Relaxed structures: TaNbCN

Biaxial strain was applied to TaNbCN in the (10-10) plane. Positive strain is tensile. Indices refer to the conventional cell of the ordered crystal (P3m1). The atoms and the rest of the lattice relaxed, so that the only stress is the imposed one.

TaNbCN (P3m1), relaxed in PBEsol (our DFT code):
{"group": "P3m1", "cell": {"a": 3.239, "c": 5.857}, "sites": [["C", "1a", 0, 0, 0.8643], ["N", "1c", "2/3", "1/3", 0.3674], ["Nb", "1c", "2/3", "1/3", 0.0195], ["Ta", "1a", 0, 0, 0.5188]]}

TaNbCN (P3m1), relaxed in optB86b-vdW (VASP):
{"group": "P3m1", "cell": {"a": 3.249, "c": 5.911}, "sites": [["C", "1a", 0, 0, 0.8644], ["N", "1c", "2/3", "1/3", 0.3656], ["Nb", "1c", "2/3", "1/3", 0.0199], ["Ta", "1a", 0, 0, 0.5201]]}

TaNbCN (P3m1), relaxed in r2SCAN (our DFT code):
{"group": "P3m1", "cell": {"a": 3.263, "c": 5.873}, "sites": [["C", "1a", 0, 0, 0.8644], ["N", "1c", "2/3", "1/3", 0.3681], ["Nb", "1c", "2/3", "1/3", 0.0184], ["Ta", "1a", 0, 0, 0.519]]}

TaNbCN (P3m1), relaxed in revPBE (SIESTA):
{"group": "P3m1", "cell": {"a": 3.291, "c": 5.911}, "sites": [["C", "1a", 0, 0, 0.8644], ["N", "1c", "2/3", "1/3", 0.3684], ["Nb", "1c", "2/3", "1/3", 0.0185], ["Ta", "1a", 0, 0, 0.5187]]}

TaNbCN (P3m1), -1.2% biaxial strain in the (10-10) plane, relaxed in PBEsol (our DFT code):
{"group": "Cm", "cell": {"a": 5.713, "b": 3.2, "c": 5.787, "beta": 90.35}, "sites": [["C", "2a", 0.1607, 0.5, 0.8652], ["N", "2a", 0.3391, 0, 0.369], ["Nb", "2a", 0.3338, 0, 0.0185], ["Ta", "2a", 0.1664, 0.5, 0.5173]]}

TaNbCN (P3m1), -1.2% biaxial strain in the (10-10) plane, relaxed in revPBE (SIESTA):
{"group": "Cm", "cell": {"a": 5.805, "b": 3.252, "c": 5.841, "beta": 90.28}, "sites": [["C", "2a", 0.1614, 0.5, 0.8653], ["N", "2a", 0.3387, 0, 0.3701], ["Nb", "2a", 0.3341, 0, 0.0175], ["Ta", "2a", 0.1658, 0.5, 0.5171]]}

TaNbCN (P3m1), -2.4% biaxial strain in the (10-10) plane, relaxed in PBEsol (our DFT code):
{"group": "Cm", "cell": {"a": 5.83, "b": 3.161, "c": 5.717, "beta": 90.59}, "sites": [["C", "2a", 0.1555, 0.5, 0.8661], ["N", "2a", 0.3445, 0, 0.3711], ["Nb", "2a", 0.3349, 0, 0.0174], ["Ta", "2a", 0.165, 0.5, 0.5153]]}

TaNbCN (P3m1), -2.4% biaxial strain in the (10-10) plane, relaxed in revPBE (SIESTA):
{"group": "Cm", "cell": {"a": 5.922, "b": 3.212, "c": 5.77, "beta": 90.49}, "sites": [["C", "2a", 0.1565, 0.5, 0.8663], ["N", "2a", 0.3442, 0, 0.3722], ["Nb", "2a", 0.3353, 0, 0.0164], ["Ta", "2a", 0.1641, 0.5, 0.5152]]}

TaNbCN (P3m1), -3.6% biaxial strain in the (10-10) plane, relaxed in PBEsol (our DFT code):
{"group": "Cm", "cell": {"a": 5.946, "b": 3.122, "c": 5.647, "beta": 90.89}, "sites": [["C", "2a", 0.1515, 0.5, 0.8673], ["N", "2a", 0.3489, 0, 0.3733], ["Nb", "2a", 0.3363, 0, 0.0162], ["Ta", "2a", 0.1633, 0.5, 0.5132]]}

TaNbCN (P3m1), -3.6% biaxial strain in the (10-10) plane, relaxed in optB86b-vdW (VASP):
{"group": "Cm", "cell": {"a": 5.968, "b": 3.132, "c": 5.699, "beta": 90.97}, "sites": [["C", "2a", 0.1507, 0.5, 0.8675], ["N", "2a", 0.3498, 0, 0.3712], ["Nb", "2a", 0.3361, 0, 0.0163], ["Ta", "2a", 0.1634, 0.5, 0.515]]}

TaNbCN (P3m1), -3.6% biaxial strain in the (10-10) plane, relaxed in r2SCAN (our DFT code):
{"group": "Cm", "cell": {"a": 5.981, "b": 3.146, "c": 5.661, "beta": 90.98}, "sites": [["C", "2a", 0.1522, 0.5, 0.8675], ["N", "2a", 0.3491, 0, 0.3733], ["Nb", "2a", 0.3364, 0, 0.0148], ["Ta", "2a", 0.1623, 0.5, 0.5143]]}

TaNbCN (P3m1), -3.6% biaxial strain in the (10-10) plane, relaxed in revPBE (SIESTA):
{"group": "Cm", "cell": {"a": 6.039, "b": 3.173, "c": 5.699, "beta": 90.78}, "sites": [["C", "2a", 0.1528, 0.5, 0.8675], ["N", "2a", 0.3482, 0, 0.3743], ["Nb", "2a", 0.3369, 0, 0.015], ["Ta", "2a", 0.162, 0.5, 0.5131]]}

TaNbCN (P3m1), -3.6% biaxial strain in the (10-10) plane, other dimensions held, relaxed in PBEsol (our DFT code):
{"group": "Cm", "cell": {"a": 5.609, "b": 3.122, "c": 5.647, "beta": 90.0}, "sites": [["C", "2a", 0.1587, 0.5, 0.134], ["N", "2a", 0.3418, 0, 0.6319], ["Nb", "2a", 0.3328, 0, 0.9815], ["Ta", "2a", 0.1666, 0.5, 0.4826]]}

TaNbCN (P3m1), -3.6% biaxial strain in the (10-10) plane, other dimensions held, relaxed in revPBE (SIESTA):
{"group": "Cm", "cell": {"a": 5.7, "b": 3.173, "c": 5.699, "beta": 90.0}, "sites": [["C", "2a", 0.1598, 0.5, 0.1339], ["N", "2a", 0.3409, 0, 0.6306], ["Nb", "2a", 0.3336, 0, 0.9824], ["Ta", "2a", 0.1657, 0.5, 0.4832]]}
